Tetragonal Na2MnFeF6 from first principles

The starting structure is that of KMnF3 (P4/mbm), with the Mn on one of its sites replaced by Fe, and K replaced by Na.

Method
VASP relaxed the atoms and the lattice in PBE+U, with PBE PAW potentials (F, Na_pv, Mn_pv, Fe_pv), a 520 eV cutoff, Gaussian smearing of 0.05 eV, U = 3.9 eV on Mn d, U = 5.3 eV on Fe d and 4×4×3 k-points along the computed cell's own vectors. r2SCAN was run once at that geometry, with no U, from the same starting spins. The spins are collinear and spin–orbit coupling is left out, so no moment has an orbital part. An atom's moment is the part within a sphere round it, so the atoms' moments needn't add up to the cell's. In a test, such moments on V to Ni lay typically 0.2 to 0.4 μB from measured ordered moments. In a test, a search of spin orders like the one below ended with antiparallel spins for three in four known antiferromagnets, and with parallel ones for seven in eight ferromagnets.

Computing times, on virtual CPUs of a shared server
Method | k-points | Work | Runs | Total CPU time
PBE+U (VASP) | 4×4×3 | 1 cell of 20 atoms, relaxed | 7 | 2.1 h
r2SCAN (VASP) | 4×4×3 | 1 cell of 20 atoms, fixed geometry | 1 | 58 min
A total includes any relaxation, mostly from another method's geometry, and further runs for band edges, spin states, other properties or references, whose cells and meshes can differ.

A machine-learned potential finds that the relaxed structure, once disturbed, distorts and gains about 27 meV per atom or more. The PBE+U formation energy is against the pure elements, each relaxed by the same method but with no U on Mn or Fe. It includes the fitted corrections of Wang et al. (2021) that the Materials Project uses: −0.462 eV for each F, −1.668 eV for each Mn and −2.256 eV for each Fe. In a test on known compounds, such values lay typically 0.05 eV per atom from measured enthalpies, and over 0.18 in one case of ten. It doesn't show whether the crystal is stable against other compounds.

Structure
The crystal is tetragonal (P4/mbm). Its 20-atom cell in fractional coordinates:
a, b, c = 5.758, 5.758, 8.196 Å; α, β, γ = 90°, 90°, 90°
F 0.1717 0.3283 0.5
F 0.1747 0.6747 0
F 0 0 0.2448
F 0 0 0.7552
F 0.8253 0.3253 0
F 0.3253 0.1747 0
F 0.3283 0.8283 0.5
F 0.8283 0.6717 0.5
F 0.6717 0.1717 0.5
F 0.5 0.5 0.2448
F 0.6747 0.8253 0
F 0.5 0.5 0.7552
Na 0 0.5 0.241
Na 0.5 0 0.759
Na 0 0.5 0.759
Na 0.5 0 0.241
Mn 0.5 0.5 0.5
Mn 0 0 0.5
Fe 0 0 0
Fe 0.5 0.5 0

Spin moments in μB, in the same order of atoms:
PBE+U: 0.00 0.00 0.00 0.00 0.00 0.00 0.00 0.00 0.00 0.00 0.00 0.00 0.00 0.00 0.00 0.00 4.66 −4.66 3.76 −3.76
r2SCAN: 0.00 0.00 0.02 0.02 0.00 0.00 0.00 0.00 0.00 −0.02 0.00 −0.02 0.00 0.00 0.00 0.00 4.59 −4.59 3.66 −3.66

Results
Property | Method and value
Net spin moment of the 20-atom cell | PBE+U gives 0.00 μB, r2SCAN gives 0.00 μB
Formation energy | PBE+U gives −2.836 eV/atom
Volume | PBE+U gives 13.58 Å³ per atom

In PBE+U the state given has antiparallel spins that cancel, and a gap at the computed k-points. Its spins started with sizes of 5 μB on Mn and 5 μB on Fe. The crystal was first relaxed from a start with parallel spins, and two other patterns of signs were then tried at that geometry. The lower lay 21 meV per atom of Fe or Mn below the first state, so it was relaxed in its turn and is the one given. The first had parallel spins, with a net moment of 18.00 μB for this cell. An order that wasn't tried may lie lower. The relaxation kept the symmetry of the atoms and their starting spins. Any distortions of under 0.02 Å were then averaged out.